Relaxed structures: In3GaAs2Sb2

Biaxial strain was applied to In3GaAs2Sb2 in the (001) plane. Positive strain is tensile. Indices refer to the conventional cell of the ordered crystal (P-4m2). The atoms and the rest of the lattice relaxed, so that the only stress is the imposed one.

In3GaAs2Sb2 (P-4m2), relaxed in PBE (VASP):
{"group": "P-4m2", "cell": {"a": 4.464, "c": 12.61}, "sites": [["As", "2g", 0, 0.5, 0.6203], ["Ga", "1b", 0.5, 0.5, 0], ["In", "1c", 0.5, 0.5, 0.5], ["In", "2e", 0, 0, 0.2594], ["Sb", "2g", 0, 0.5, 0.1207]]}

In3GaAs2Sb2 (P-4m2), -0.75% biaxial strain in the (001) plane, relaxed in PBE (VASP):
{"group": "P-4m2", "cell": {"a": 4.431, "c": 12.703}, "sites": [["As", "2g", 0, 0.5, 0.6204], ["Ga", "1b", 0.5, 0.5, 0], ["In", "1c", 0.5, 0.5, 0.5], ["In", "2e", 0, 0, 0.2593], ["Sb", "2g", 0, 0.5, 0.1206]]}

In3GaAs2Sb2 (P-4m2), +0.75% biaxial strain in the (001) plane, relaxed in PBE (VASP):
{"group": "P-4m2", "cell": {"a": 4.498, "c": 12.515}, "sites": [["As", "2g", 0, 0.5, 0.6202], ["Ga", "1b", 0.5, 0.5, 0], ["In", "1c", 0.5, 0.5, 0.5], ["In", "2e", 0, 0, 0.2596], ["Sb", "2g", 0, 0.5, 0.1208]]}

In3GaAs2Sb2 (P-4m2), +1.5% biaxial strain in the (001) plane, relaxed in PBE (VASP):
{"group": "P-4m2", "cell": {"a": 4.531, "c": 12.407}, "sites": [["As", "2g", 0, 0.5, 0.6201], ["Ga", "1b", 0.5, 0.5, 0], ["In", "1c", 0.5, 0.5, 0.5], ["In", "2e", 0, 0, 0.2597], ["Sb", "2g", 0, 0.5, 0.121]]}

In3GaAs2Sb2 (P-4m2), +1.5% biaxial strain in the (001) plane, other dimensions held, relaxed in PBE (VASP):
{"group": "P-4m2", "cell": {"a": 4.531, "c": 12.61}, "sites": [["As", "2g", 0, 0.5, 0.6202], ["Ga", "1b", 0.5, 0.5, 0], ["In", "1c", 0.5, 0.5, 0.5], ["In", "2e", 0, 0, 0.2595], ["Sb", "2g", 0, 0.5, 0.1209]]}
